Relaxed structures: C6H10Te6

In C6H10Te6 at 6 GPa, every Te atom was replaced by S or Se. Each began in the structure of C6H10Te6, and the atoms and the lattice relaxed at 6 GPa within its symmetry.

C6H10Te6 (C2), at 6 GPa, relaxed in r2SCAN+D3(BJ):
{"group": "C2", "cell": {"a": 16.076, "b": 5.062, "c": 7.412, "beta": 109.7}, "sites": [["C", "4c", 0.0428, 0.6481, 0.9796], ["C", "4c", 0.0989, 0.7725, 0.6366], ["C", "4c", 0.1258, 0.6075, 0.1406], ["H", "4c", 0.0368, 0.5085, 0.8631], ["H", "4c", 0.0659, 0.5827, 0.6224], ["H", "4c", 0.0815, 0.8659, 0.4971], ["H", "4c", 0.1701, 0.7519, 0.7013], ["H", "4c", 0.2407, 0.4815, 0.4779], ["Te", "4c", 0.0533, 0.0057, 0.8213], ["Te", "4c", 0.1439, 0.3293, 0.3595], ["Te", "4c", 0.2396, 0.7642, 0.1308]]}

C6H10S6 (C2), at 6 GPa, relaxed in r2SCAN+D3(BJ):
{"group": "C2", "cell": {"a": 13.995, "b": 4.806, "c": 7.131, "beta": 110.14}, "sites": [["C", "4c", 0.0482, 0.6259, 0.9735], ["C", "4c", 0.1059, 0.7903, 0.6637], ["C", "4c", 0.1448, 0.6151, 0.1541], ["H", "4c", 0.049, 0.4419, 0.8833], ["H", "4c", 0.0739, 0.5879, 0.6082], ["H", "4c", 0.0935, 0.9296, 0.5376], ["H", "4c", 0.1866, 0.773, 0.7472], ["H", "4c", 0.2336, 0.4504, 0.4685], ["S", "4c", 0.0413, 0.9265, 0.8184], ["S", "4c", 0.1427, 0.3781, 0.3359], ["S", "4c", 0.2439, 0.7993, 0.168]]}

C6H10S6 (C2), at 6 GPa, relaxed in rVV10:
{"group": "C2", "cell": {"a": 14.102, "b": 4.794, "c": 7.186, "beta": 109.92}, "sites": [["C", "4c", 0.0484, 0.6242, 0.9741], ["C", "4c", 0.1056, 0.79, 0.6618], ["C", "4c", 0.1443, 0.6145, 0.1539], ["H", "4c", 0.0495, 0.439, 0.8838], ["H", "4c", 0.0733, 0.5862, 0.6063], ["H", "4c", 0.0934, 0.9314, 0.5364], ["H", "4c", 0.1861, 0.7715, 0.7443], ["H", "4c", 0.2313, 0.4568, 0.4719], ["S", "4c", 0.0412, 0.9287, 0.8177], ["S", "4c", 0.1418, 0.3768, 0.3378], ["S", "4c", 0.2437, 0.7987, 0.1665]]}

C6H10Se6 (C2), at 6 GPa, relaxed in r2SCAN+D3(BJ):
{"group": "C2", "cell": {"a": 14.033, "b": 5.074, "c": 7.501, "beta": 111.76}, "sites": [["C", "4c", 0.049, 0.6212, 0.9797], ["C", "4c", 0.1047, 0.7791, 0.6633], ["C", "4c", 0.1453, 0.6101, 0.1547], ["H", "4c", 0.0496, 0.4561, 0.886], ["H", "4c", 0.069, 0.5883, 0.6182], ["H", "4c", 0.0911, 0.9037, 0.5389], ["H", "4c", 0.1862, 0.7611, 0.7449], ["H", "4c", 0.2409, 0.4933, 0.4889], ["Se", "4c", 0.0406, 0.9372, 0.8223], ["Se", "4c", 0.1446, 0.3812, 0.3539], ["Se", "4c", 0.2436, 0.2865, 0.8295]]}

C6H10Se6 (C2), at 6 GPa, relaxed in rVV10:
{"group": "C2", "cell": {"a": 14.179, "b": 5.047, "c": 7.562, "beta": 111.33}, "sites": [["C", "4c", 0.049, 0.6188, 0.9807], ["C", "4c", 0.104, 0.7784, 0.6598], ["C", "4c", 0.1439, 0.6077, 0.1539], ["H", "4c", 0.0498, 0.4544, 0.8852], ["H", "4c", 0.0677, 0.5859, 0.6165], ["H", "4c", 0.0904, 0.9044, 0.5356], ["H", "4c", 0.185, 0.759, 0.7392], ["H", "4c", 0.2375, 0.5048, 0.4913], ["Se", "4c", 0.0415, 0.9435, 0.8225], ["Se", "4c", 0.1442, 0.3747, 0.3571], ["Se", "4c", 0.2447, 0.2863, 0.8314]]}
